Relaxed structures: ZnS

In ZnS, one Zn atom in 15 (site 4 of 5) was replaced by Ag, Au or Bi. All runs used one cell of 30 atoms, in which the atoms and the lattice relaxed.

Ag substituting for Zn (site 4 of 5) in ZnS (R3m), 1 in 15, relaxed in r2SCAN:
30
Lattice="-5.7177 -3.301 -0.0003 0 -6.602 -0.0007 0 -2.199 15.7165" pbc="T T T"
Zn -3.812 -6.577 0.028
Zn -0.022 -6.614 0.028
Zn -1.883 -3.313 0.028
S -3.812 -8.803 0.775
S -5.717 -5.5 0.84
S -1.907 -5.5 0.84
Zn -3.812 -8.807 3.119
Zn -5.713 -5.499 3.171
Zn -1.91 -5.499 3.171
S -5.711 -7.706 3.921
S -1.913 -7.706 3.921
S -3.812 -4.393 3.943
Zn -5.714 -7.704 6.258
Zn -1.909 -7.704 6.258
Zn -3.812 -4.397 6.295
S -1.894 -5.508 7.044
S -0.012 -2.207 7.044
S -3.812 -8.789 7.052
Zn -3.812 -8.803 9.397
Zn -1.906 -5.502 9.391
Zn 0 -2.201 9.391
S -3.812 -4.403 10.086
S -1.905 -7.702 10.212
S -0.001 -4.401 10.212
Zn -1.906 -7.7 12.55
Zn 0 -4.399 12.55
Ag -3.812 -4.399 12.583
S -3.812 -8.677 13.424
S -1.799 -5.561 13.424
S -0.107 -2.26 13.425

Ag substituting for Zn (site 4 of 5) in ZnS (R3m), 1 in 15, relaxed in PBEsol:
30
Lattice="-5.6786 -3.2783 -0.0003 0 -6.5566 -0.0006 0 -2.1841 15.616" pbc="T T T"
Zn -0.021 -6.567 0.023
Zn -3.786 -6.532 0.023
Zn -1.871 -3.289 0.024
S -3.786 -8.743 0.771
S -5.678 -5.463 0.832
S -1.894 -5.463 0.832
Zn -3.786 -8.747 3.097
Zn -5.674 -5.461 3.148
Zn -1.897 -5.461 3.148
S -5.671 -7.653 3.897
S -1.9 -7.653 3.897
S -3.786 -4.362 3.919
Zn -5.675 -7.651 6.219
Zn -1.896 -7.651 6.219
Zn -3.786 -4.367 6.254
S -3.786 -8.729 7.011
S -1.882 -5.47 7.003
S -0.011 -2.192 7.003
Zn -3.786 -8.742 9.34
Zn -1.893 -5.464 9.333
Zn 0 -2.186 9.334
S -3.786 -4.373 10.038
S -1.892 -7.649 10.149
S -0.001 -4.371 10.149
Zn -1.893 -7.647 12.471
Ag -3.786 -4.37 12.497
Zn 0 -4.369 12.472
S -3.786 -8.635 13.332
S -1.801 -5.514 13.333
S -0.092 -2.236 13.333

Ag substituting for Zn (site 4 of 5) in ZnS (R3m), 1 in 15, relaxed in r2SCAN+rVV10:
30
Lattice="-5.6931 -3.2867 -0.0003 0 -6.5734 -0.0006 0 -2.1897 15.6617" pbc="T T T"
Zn -0.023 -6.585 0.027
Zn -3.795 -6.548 0.027
Zn -1.875 -3.298 0.027
S -3.795 -8.765 0.771
S -5.692 -5.477 0.839
S -1.899 -5.477 0.839
Zn -3.795 -8.77 3.105
Zn -5.688 -5.475 3.16
Zn -1.903 -5.475 3.16
S -5.685 -7.673 3.908
S -1.906 -7.673 3.908
S -3.795 -4.373 3.931
Zn -5.689 -7.671 6.235
Zn -1.901 -7.671 6.235
Zn -3.795 -4.378 6.273
S -3.795 -8.751 7.03
S -1.886 -5.485 7.021
S -0.012 -2.198 7.021
Zn -3.795 -8.764 9.365
Zn -1.897 -5.479 9.357
Zn -0.001 -2.192 9.358
S -3.795 -4.384 10.054
S -1.897 -7.669 10.177
S -0.001 -4.382 10.178
Zn -1.898 -7.667 12.503
Ag -3.795 -4.381 12.538
Zn 0 -4.38 12.503
S -3.795 -8.64 13.377
S -1.791 -5.537 13.378
S -0.106 -2.25 13.378

Au substituting for Zn (site 4 of 5) in ZnS (R3m), 1 in 15, relaxed in r2SCAN:
30
Lattice="-5.7128 -3.298 -0.0003 0 -6.596 -0.0006 0 -2.1972 15.7193" pbc="T T T"
Zn -3.809 -6.578 0.034
Zn -0.016 -6.604 0.033
Zn -1.888 -3.306 0.033
S -3.809 -8.796 0.785
S -5.712 -5.496 0.835
S -1.905 -5.496 0.835
Zn -3.809 -8.799 3.127
Zn -5.708 -5.494 3.167
Zn -1.909 -5.494 3.167
S -5.707 -7.698 3.923
S -1.91 -7.698 3.923
S -3.809 -4.39 3.945
Zn -5.71 -7.697 6.259
Zn -1.907 -7.697 6.259
Zn -3.809 -4.394 6.295
S -1.893 -5.503 7.05
S -3.809 -8.781 7.056
S -0.012 -2.205 7.05
Zn -3.809 -8.785 9.398
Zn -1.896 -5.502 9.394
Zn -0.008 -2.204 9.394
S -3.809 -4.399 10.085
S -1.904 -7.695 10.221
S -0.001 -4.397 10.221
Au -3.809 -4.393 12.549
Zn -1.904 -7.693 12.556
Zn 0 -4.395 12.556
S -3.809 -8.701 13.422
S -1.826 -5.54 13.422
S -0.079 -2.242 13.422

Au substituting for Zn (site 4 of 5) in ZnS (R3m), 1 in 15, relaxed in PBEsol:
30
Lattice="-5.6758 -3.2767 -0.0003 0 -6.5533 -0.0006 0 -2.1831 15.6187" pbc="T T T"
Zn -0.017 -6.562 0.029
Zn -3.784 -6.535 0.029
Zn -1.875 -3.285 0.029
S -3.784 -8.739 0.778
S -5.675 -5.46 0.829
S -1.893 -5.46 0.829
Zn -3.784 -8.742 3.103
Zn -5.671 -5.458 3.146
Zn -1.896 -5.458 3.146
S -5.67 -7.649 3.898
S -1.898 -7.649 3.898
S -3.784 -4.362 3.921
Zn -5.673 -7.647 6.22
Zn -1.895 -7.647 6.22
Zn -3.784 -4.366 6.255
S -3.784 -8.725 7.013
S -1.881 -5.467 7.006
S -0.011 -2.191 7.007
Zn -3.784 -8.729 9.34
Zn -1.884 -5.466 9.335
Zn -0.008 -2.189 9.335
S -3.784 -4.37 10.034
S -1.891 -7.645 10.156
S -0.001 -4.369 10.157
Zn -1.892 -7.644 12.478
Au -3.784 -4.366 12.47
Zn 0 -4.367 12.478
S -3.784 -8.655 13.332
S -1.821 -5.5 13.332
S -0.071 -2.223 13.332

Au substituting for Zn (site 4 of 5) in ZnS (R3m), 1 in 15, relaxed in r2SCAN+rVV10:
30
Lattice="-5.6881 -3.2837 -0.0004 0 -6.5673 -0.0007 0 -2.1874 15.6679" pbc="T T T"
Zn -0.016 -6.575 0.032
Zn -3.792 -6.549 0.033
Zn -1.88 -3.291 0.032
S -3.792 -8.757 0.781
S -5.687 -5.471 0.834
S -1.897 -5.471 0.834
Zn -3.792 -8.762 3.114
Zn -5.683 -5.469 3.157
Zn -1.901 -5.469 3.157
S -5.682 -7.665 3.911
S -1.902 -7.665 3.911
S -3.792 -4.371 3.935
Zn -5.685 -7.663 6.237
Zn -1.899 -7.663 6.237
Zn -3.792 -4.375 6.276
S -3.792 -8.742 7.034
S -1.884 -5.48 7.028
S -0.012 -2.196 7.028
Zn -3.792 -8.745 9.367
Zn -1.886 -5.479 9.362
Zn -0.01 -2.195 9.362
S -3.792 -4.38 10.05
S -1.895 -7.662 10.189
S -0.001 -4.378 10.19
Zn -1.896 -7.659 12.515
Au -3.792 -4.375 12.5
Zn 0 -4.376 12.515
S -3.792 -8.664 13.38
S -1.818 -5.515 13.38
S -0.078 -2.232 13.38

Bi substituting for Zn (site 4 of 5) in ZnS (R3m), 1 in 15, relaxed in r2SCAN:
30
Lattice="-5.7952 -3.3254 0.0193 0 -6.6508 0.0386 0 -2.308 15.8195" pbc="T T T"
Zn -0.054 -6.67 0.203
Zn -1.878 -3.345 0.183
S -3.863 -8.87 0.819
S -5.76 -5.555 0.934
S -1.967 -5.555 0.934
Zn -3.863 -8.874 3.181
Zn -5.772 -5.548 3.258
Zn -1.955 -5.548 3.258
S -5.788 -7.779 3.977
S -1.939 -7.779 3.977
S -3.863 -4.415 4.01
Zn -5.786 -7.757 6.31
Zn -1.941 -7.757 6.31
Zn -3.863 -4.408 6.363
S -3.863 -8.818 7.125
S -1.912 -5.537 7.072
S -0.02 -2.212 7.053
Zn -1.894 -5.539 9.408
Zn -0.038 -2.213 9.388
Zn -3.863 -8.758 9.474
S -3.863 -4.379 9.972
S -1.912 -7.729 10.301
S -0.02 -4.404 10.282
Bi -3.863 -5.14 12.597
Zn -5.716 -7.832 12.662
Zn -2.011 -7.832 12.662
S -3.863 -8.867 13.499
S -1.534 -5.821 13.698
S -0.398 -2.496 13.678
Zn -3.863 -8.928 15.835

Bi substituting for Zn (site 4 of 5) in ZnS (R3m), 1 in 15, relaxed in PBEsol:
30
Lattice="-5.7557 -3.303 0.0201 0 -6.6059 0.0402 0 -2.2968 15.7141" pbc="T T T"
Zn -0.052 -6.624 0.202
Zn -1.867 -3.321 0.182
S -3.837 -8.81 0.815
S -5.718 -5.518 0.926
S -1.957 -5.518 0.926
Zn -3.837 -8.816 3.16
Zn -5.732 -5.512 3.238
Zn -1.942 -5.512 3.238
S -5.748 -7.728 3.953
S -1.926 -7.728 3.953
S -3.837 -4.385 3.987
Zn -5.747 -7.705 6.271
Zn -1.928 -7.705 6.271
Zn -3.837 -4.38 6.325
S -1.9 -5.499 7.029
S -0.019 -2.196 7.009
S -3.837 -8.76 7.081
Zn -0.035 -2.195 9.331
Zn -3.837 -8.694 9.414
Zn -1.883 -5.498 9.351
S -3.837 -4.344 9.918
S -1.901 -7.673 10.233
S -0.018 -4.37 10.212
Bi -3.837 -5.125 12.524
Zn -5.665 -7.776 12.57
Zn -2.009 -7.776 12.57
S -3.837 -8.846 13.399
S -1.502 -5.792 13.609
S -0.416 -2.489 13.589
Zn -3.837 -8.875 15.725

Bi substituting for Zn (site 4 of 5) in ZnS (R3m), 1 in 15, relaxed in r2SCAN+rVV10:
30
Lattice="-5.7701 -3.3116 0.0213 0 -6.6232 0.0426 0 -2.3084 15.7592" pbc="T T T"
Zn -0.054 -6.644 0.209
Zn -1.869 -3.333 0.188
S -3.847 -8.833 0.817
S -5.731 -5.534 0.935
S -1.962 -5.534 0.935
Zn -3.847 -8.839 3.167
Zn -5.745 -5.527 3.251
Zn -1.948 -5.527 3.251
S -5.762 -7.749 3.966
S -1.931 -7.749 3.966
S -3.847 -4.395 4
Zn -5.76 -7.726 6.289
Zn -1.933 -7.726 6.289
Zn -3.847 -4.389 6.344
S -1.904 -5.514 7.048
S -0.02 -2.203 7.027
S -3.847 -8.78 7.106
Zn -3.847 -8.717 9.446
Zn -1.889 -5.512 9.375
Zn -0.034 -2.201 9.354
S -3.847 -4.353 9.945
S -0.022 -4.382 10.244
S -1.901 -7.694 10.265
Zn -5.695 -7.817 12.61
Zn -1.998 -7.817 12.61
Bi -3.847 -5.144 12.558
S -3.847 -8.854 13.44
S -0.406 -2.509 13.632
S -1.517 -5.821 13.653
Zn -3.847 -8.903 15.769
